Relaxed structures from a DFT study of O on Ge's site in Ge (Fd-3m); O relaxed off the site, like an interstitial beside a vacancy

They can include metastable forms, forms that only their symmetry keeps from distorting, and reference structures, such as a clean host or a free molecule. Many lattices were held, and may come from another functional.

A supercell with the defect (63 Ge and 1 O atoms, charge -1, net moment 1 μB), relaxed in r2SCAN:
64
Lattice="0 0 11.3609 0 -11.3609 0 11.3609 0 0" pbc="T T T"
Ge 6.38 -10.65 0.711
Ge 3.553 -7.851 0.661
Ge 9.193 -7.79 0.654
Ge 0.717 -4.97 0.709
Ge 6.384 -4.975 0.711
Ge 3.566 -2.095 0.738
O 11.025 -10.723 0.785
Ge 9.181 -2.16 0.759
Ge 2.097 -0.507 1.927
Ge 10.485 -9.41 1.965
Ge 4.984 -9.208 2.14
Ge 2.142 -6.431 2.095
Ge 7.824 -6.378 2.134
Ge 4.956 -3.566 2.138
Ge 10.683 -3.53 2.143
Ge 7.753 -0.74 2.16
Ge 0.702 -7.952 3.406
Ge 3.564 -10.677 3.516
Ge 3.523 -4.988 3.546
Ge 9.262 -4.97 3.549
Ge 0.783 -2.032 3.453
Ge 9.179 -10.699 3.581
Ge 6.411 -7.803 3.558
Ge 6.358 -2.161 3.584
Ge 2.138 -9.258 4.934
Ge 10.683 -6.45 4.91
Ge 2.116 -3.522 4.943
Ge 7.816 -9.225 4.994
Ge 4.967 -6.389 4.967
Ge 7.832 -3.56 4.981
Ge 4.956 -0.715 4.987
Ge 10.683 -0.722 4.951
Ge 0.717 -10.649 6.392
Ge 6.384 -10.649 6.397
Ge 3.527 -7.81 6.372
Ge 9.263 -7.81 6.392
Ge 0.713 -4.968 6.391
Ge 6.389 -4.968 6.39
Ge 3.523 -2.124 6.408
Ge 9.262 -2.128 6.391
Ge 4.953 -9.223 7.798
Ge 10.69 -9.209 7.833
Ge 2.117 -6.416 7.836
Ge 7.832 -6.379 7.8
Ge 4.967 -3.545 7.811
Ge 7.825 -0.712 7.799
Ge 10.683 -3.487 7.874
Ge 2.143 -0.674 7.852
Ge 9.195 -10.594 9.211
Ge 6.358 -7.775 9.197
Ge 3.528 -4.952 9.23
Ge 9.262 -4.971 9.232
Ge 6.412 -2.136 9.225
Ge 3.553 -10.601 9.274
Ge 0.8 -7.911 9.334
Ge 0.704 -1.983 9.375
Ge 7.751 -9.2 10.62
Ge 4.954 -6.376 10.645
Ge 10.689 -6.411 10.631
Ge 7.816 -3.572 10.647
Ge 4.985 -0.719 10.63
Ge 2.14 -3.513 10.678
Ge 10.488 -0.542 10.832
Ge 2.063 -9.468 10.89

A supercell with the defect (215 Ge and 1 O atoms, charge -1, net moment 1 μB), relaxed in r2SCAN:
216
Lattice="0 0 17.0413 0 -17.0413 0 17.0413 0 0" pbc="T T T"
Ge 6.391 -16.332 0.71
Ge 12.051 -16.332 0.71
O 16.695 -16.334 0.713
Ge 3.572 -13.544 0.661
Ge 9.227 -13.486 0.708
Ge 14.854 -13.47 0.658
Ge 0.714 -10.68 0.704
Ge 6.395 -10.65 0.707
Ge 12.066 -10.644 0.702
Ge 3.541 -7.812 0.71
Ge 9.234 -7.812 0.711
Ge 14.923 -7.813 0.709
Ge 6.391 -4.974 0.716
Ge 12.067 -4.979 0.718
Ge 0.712 -4.948 0.711
Ge 9.225 -2.138 0.713
Ge 14.853 -2.153 0.764
Ge 3.563 -2.084 0.761
Ge 2.072 -0.478 1.905
Ge 16.157 -15.085 1.957
Ge 4.991 -14.898 2.144
Ge 10.639 -14.909 2.134
Ge 2.151 -12.126 2.086
Ge 7.816 -12.06 2.135
Ge 13.476 -12.065 2.127
Ge 4.955 -9.244 2.126
Ge 10.657 -9.223 2.131
Ge 16.341 -9.244 2.122
Ge 2.125 -6.38 2.13
Ge 7.801 -6.403 2.132
Ge 13.506 -6.386 2.133
Ge 10.629 -3.57 2.136
Ge 4.98 -3.544 2.135
Ge 7.809 -0.71 2.133
Ge 16.351 -3.522 2.151
Ge 13.42 -0.738 2.161
Ge 0.714 -13.662 3.38
Ge 0.783 -2.022 3.436
Ge 3.572 -16.381 3.499
Ge 12.065 -13.493 3.549
Ge 3.535 -10.684 3.533
Ge 14.924 -10.672 3.538
Ge 0.713 -7.816 3.543
Ge 6.375 -7.822 3.548
Ge 12.089 -7.814 3.55
Ge 3.549 -4.958 3.547
Ge 14.853 -16.383 3.572
Ge 9.227 -16.335 3.557
Ge 6.409 -13.489 3.554
Ge 9.239 -10.644 3.551
Ge 9.22 -4.992 3.557
Ge 14.927 -4.961 3.552
Ge 12.025 -2.157 3.576
Ge 6.403 -2.138 3.559
Ge 2.151 -14.956 4.916
Ge 16.355 -12.174 4.868
Ge 2.119 -3.502 4.925
Ge 16.349 -0.733 4.94
Ge 7.816 -14.908 4.983
Ge 13.476 -14.915 4.977
Ge 4.968 -12.078 4.964
Ge 10.652 -12.067 4.975
Ge 2.129 -9.249 4.956
Ge 7.804 -9.231 4.97
Ge 13.508 -9.242 4.968
Ge 4.958 -6.391 4.969
Ge 10.657 -6.4 4.974
Ge 16.339 -6.39 4.97
Ge 7.813 -3.56 4.982
Ge 13.49 -3.555 4.975
Ge 4.981 -0.712 4.968
Ge 10.63 -0.715 4.991
Ge 0.705 -10.708 6.334
Ge 0.714 -16.337 6.362
Ge 6.394 -16.336 6.392
Ge 12.066 -16.34 6.398
Ge 3.535 -13.509 6.358
Ge 9.239 -13.491 6.398
Ge 14.924 -13.504 6.37
Ge 6.384 -10.656 6.386
Ge 12.081 -10.653 6.389
Ge 3.541 -7.821 6.386
Ge 9.229 -7.814 6.39
Ge 14.922 -7.816 6.388
Ge 0.721 -4.951 6.367
Ge 6.38 -4.975 6.395
Ge 12.076 -4.978 6.396
Ge 3.551 -2.128 6.378
Ge 9.222 -2.138 6.411
Ge 14.926 -2.135 6.379
Ge 4.955 -14.916 7.799
Ge 10.657 -14.911 7.819
Ge 16.341 -14.92 7.798
Ge 2.129 -12.086 7.794
Ge 7.804 -12.072 7.811
Ge 13.508 -12.074 7.8
Ge 16.342 -9.256 7.786
Ge 4.967 -9.232 7.81
Ge 10.652 -9.233 7.809
Ge 2.13 -6.383 7.804
Ge 7.809 -6.391 7.813
Ge 13.499 -6.396 7.815
Ge 10.658 -3.553 7.822
Ge 16.338 -3.552 7.809
Ge 4.959 -3.548 7.815
Ge 2.125 -0.709 7.802
Ge 7.802 -0.711 7.827
Ge 13.505 -0.713 7.807
Ge 3.541 -16.332 9.231
Ge 9.233 -16.331 9.231
Ge 14.923 -16.333 9.229
Ge 0.713 -13.499 9.226
Ge 6.374 -13.494 9.22
Ge 12.089 -13.492 9.229
Ge 3.541 -10.656 9.221
Ge 9.229 -10.652 9.227
Ge 14.922 -10.654 9.226
Ge 0.71 -7.815 9.228
Ge 6.387 -7.811 9.232
Ge 12.072 -7.812 9.23
Ge 3.541 -4.967 9.24
Ge 9.229 -4.97 9.235
Ge 14.92 -4.97 9.233
Ge 0.712 -2.128 9.232
Ge 6.375 -2.128 9.242
Ge 12.087 -2.13 9.234
Ge 7.801 -14.91 10.639
Ge 10.657 -12.068 10.642
Ge 13.499 -9.227 10.646
Ge 10.655 -0.71 10.647
Ge 2.125 -14.912 10.662
Ge 13.507 -14.909 10.656
Ge 4.958 -12.073 10.651
Ge 16.339 -12.072 10.652
Ge 2.13 -9.238 10.66
Ge 7.809 -9.229 10.651
Ge 4.966 -6.387 10.655
Ge 10.651 -6.388 10.654
Ge 16.34 -6.37 10.672
Ge 2.127 -3.536 10.67
Ge 7.804 -3.548 10.655
Ge 13.507 -3.548 10.664
Ge 4.954 -0.705 10.666
Ge 16.339 -0.703 10.661
Ge 0.712 -16.331 12.095
Ge 6.391 -16.326 12.069
Ge 12.068 -16.324 12.063
Ge 3.549 -13.495 12.084
Ge 9.22 -13.485 12.05
Ge 14.927 -13.49 12.081
Ge 0.721 -10.676 12.091
Ge 6.38 -10.647 12.067
Ge 12.076 -10.646 12.064
Ge 3.541 -7.803 12.075
Ge 9.229 -7.807 12.072
Ge 14.92 -7.809 12.071
Ge 6.383 -4.966 12.077
Ge 12.077 -4.97 12.072
Ge 0.702 -4.921 12.121
Ge 3.531 -2.113 12.103
Ge 9.235 -2.13 12.066
Ge 14.923 -2.12 12.089
Ge 4.98 -14.908 13.498
Ge 10.629 -14.906 13.472
Ge 16.35 -14.892 13.52
Ge 2.119 -12.117 13.541
Ge 7.813 -12.06 13.482
Ge 13.489 -12.067 13.487
Ge 4.959 -9.228 13.495
Ge 10.658 -9.22 13.489
Ge 16.337 -9.233 13.49
Ge 2.127 -6.373 13.506
Ge 7.804 -6.388 13.495
Ge 13.507 -6.378 13.494
Ge 10.65 -3.551 13.491
Ge 4.965 -3.541 13.501
Ge 2.144 -0.668 13.549
Ge 7.811 -0.711 13.485
Ge 13.476 -0.708 13.488
Ge 16.351 -3.452 13.591
Ge 9.225 -16.329 14.904
Ge 14.854 -16.279 14.89
Ge 6.403 -13.483 14.904
Ge 12.025 -13.466 14.885
Ge 3.551 -10.664 14.915
Ge 14.925 -10.663 14.907
Ge 9.222 -10.631 14.904
Ge 0.712 -7.81 14.914
Ge 6.375 -7.801 14.914
Ge 12.088 -7.808 14.911
Ge 9.235 -4.976 14.913
Ge 14.923 -4.953 14.922
Ge 3.531 -4.939 14.929
Ge 6.401 -2.13 14.912
Ge 12.064 -2.129 14.913
Ge 3.562 -16.28 14.959
Ge 0.783 -13.606 15.021
Ge 0.7 -1.964 15.078
Ge 7.81 -14.91 16.332
Ge 13.42 -14.881 16.304
Ge 4.981 -12.074 16.331
Ge 10.63 -12.052 16.328
Ge 16.349 -12.102 16.309
Ge 2.125 -9.24 16.333
Ge 7.802 -9.216 16.332
Ge 13.505 -9.235 16.329
Ge 4.954 -6.376 16.338
Ge 10.655 -6.395 16.332
Ge 16.339 -6.381 16.339
Ge 7.811 -3.558 16.331
Ge 13.476 -3.554 16.335
Ge 4.981 -0.718 16.325
Ge 10.637 -0.711 16.331
Ge 2.144 -3.494 16.374
Ge 16.148 -0.532 16.511
Ge 2.071 -15.137 16.565

A supercell with the defect (63 Ge and 1 O atoms, charge -1, net moment 1 μB), relaxed in HSE06 with r2SCAN's correction to the forces for the k-mesh:
64
Lattice="0 0 11.3504 0 -11.3504 0 11.3504 0 0" pbc="T T T"
Ge 6.369 -10.642 0.709
Ge 3.547 -7.845 0.659
Ge 9.183 -7.787 0.651
Ge 0.711 -4.967 0.708
Ge 6.376 -4.974 0.709
Ge 3.562 -2.097 0.732
O 11.011 -10.73 0.794
Ge 9.164 -2.161 0.757
Ge 2.1 -0.502 1.923
Ge 10.473 -9.406 1.961
Ge 4.975 -9.197 2.138
Ge 2.134 -6.426 2.092
Ge 7.815 -6.373 2.131
Ge 4.946 -3.564 2.135
Ge 10.666 -3.525 2.141
Ge 7.739 -0.738 2.159
Ge 0.695 -7.948 3.399
Ge 0.779 -2.028 3.446
Ge 3.561 -10.663 3.516
Ge 3.516 -4.986 3.54
Ge 9.25 -4.966 3.545
Ge 9.166 -10.69 3.577
Ge 6.403 -7.797 3.552
Ge 6.348 -2.161 3.578
Ge 2.129 -9.248 4.93
Ge 10.669 -6.443 4.906
Ge 2.108 -3.517 4.936
Ge 10.667 -0.72 4.946
Ge 7.804 -9.216 4.99
Ge 4.957 -6.384 4.961
Ge 7.818 -3.556 4.977
Ge 4.948 -0.714 4.984
Ge 0.71 -10.64 6.386
Ge 6.376 -10.64 6.391
Ge 3.521 -7.804 6.364
Ge 9.251 -7.803 6.385
Ge 0.709 -4.965 6.385
Ge 6.379 -4.966 6.382
Ge 3.515 -2.123 6.4
Ge 9.251 -2.128 6.383
Ge 4.943 -9.214 7.79
Ge 10.674 -9.199 7.829
Ge 2.109 -6.412 7.832
Ge 7.82 -6.371 7.793
Ge 4.955 -3.542 7.802
Ge 2.134 -0.671 7.846
Ge 7.814 -0.712 7.793
Ge 10.669 -3.483 7.866
Ge 9.18 -10.584 9.203
Ge 6.348 -7.768 9.185
Ge 9.252 -4.968 9.221
Ge 3.52 -4.948 9.221
Ge 6.401 -2.138 9.212
Ge 3.547 -10.592 9.264
Ge 0.801 -7.91 9.329
Ge 0.696 -1.981 9.366
Ge 7.736 -9.19 10.611
Ge 4.944 -6.369 10.635
Ge 10.675 -6.406 10.62
Ge 7.802 -3.571 10.635
Ge 4.976 -0.718 10.617
Ge 2.13 -3.509 10.669
Ge 10.47 -0.544 10.823
Ge 2.057 -9.471 10.892

A supercell with the defect (63 Ge and 1 O atoms, charge -1, net moment 1 μB), relaxed in PBEsol with r2SCAN's correction to the forces for the k-mesh:
64
Lattice="0 0 11.4023 0 -11.4023 0 11.4023 0 0" pbc="T T T"
Ge 3.55 -7.894 0.649
Ge 9.24 -7.829 0.645
Ge 6.393 -10.69 0.711
Ge 0.716 -4.988 0.709
Ge 6.401 -5.005 0.715
Ge 3.569 -2.088 0.739
Ge 9.201 -2.174 0.755
O 11.132 -10.881 0.902
Ge 2.062 -0.461 1.888
Ge 10.534 -9.456 1.977
Ge 4.995 -9.233 2.146
Ge 2.145 -6.456 2.097
Ge 7.86 -6.41 2.144
Ge 4.964 -3.576 2.144
Ge 10.716 -3.537 2.149
Ge 7.774 -0.738 2.166
Ge 0.701 -7.985 3.413
Ge 0.781 -2.018 3.441
Ge 3.569 -10.718 3.512
Ge 9.201 -10.734 3.598
Ge 6.432 -7.832 3.571
Ge 3.525 -5.005 3.554
Ge 9.297 -4.987 3.56
Ge 6.375 -2.17 3.593
Ge 2.143 -9.291 4.949
Ge 10.722 -6.475 4.923
Ge 2.111 -3.522 4.949
Ge 7.832 -9.256 5.023
Ge 4.978 -6.407 4.981
Ge 7.856 -3.57 4.997
Ge 4.964 -0.717 5.003
Ge 10.716 -0.722 4.964
Ge 0.716 -10.688 6.412
Ge 6.401 -10.694 6.429
Ge 3.535 -7.838 6.39
Ge 9.296 -7.836 6.414
Ge 0.712 -4.984 6.408
Ge 6.407 -4.986 6.409
Ge 3.525 -2.131 6.428
Ge 9.297 -2.136 6.41
Ge 4.96 -9.253 7.83
Ge 7.857 -6.398 7.825
Ge 4.978 -3.554 7.835
Ge 7.86 -0.716 7.837
Ge 10.733 -9.233 7.862
Ge 2.122 -6.437 7.864
Ge 10.722 -3.496 7.902
Ge 2.145 -0.67 7.884
Ge 6.378 -7.802 9.226
Ge 3.55 -10.628 9.318
Ge 9.24 -10.623 9.252
Ge 3.535 -4.966 9.261
Ge 9.296 -4.99 9.26
Ge 6.432 -2.147 9.255
Ge 0.818 -7.95 9.374
Ge 0.701 -1.99 9.408
Ge 7.77 -9.233 10.66
Ge 4.96 -6.403 10.68
Ge 10.733 -6.435 10.66
Ge 7.832 -3.596 10.683
Ge 2.143 -3.522 10.718
Ge 4.995 -0.719 10.66
Ge 10.534 -0.55 10.883
Ge 2.024 -9.542 10.969
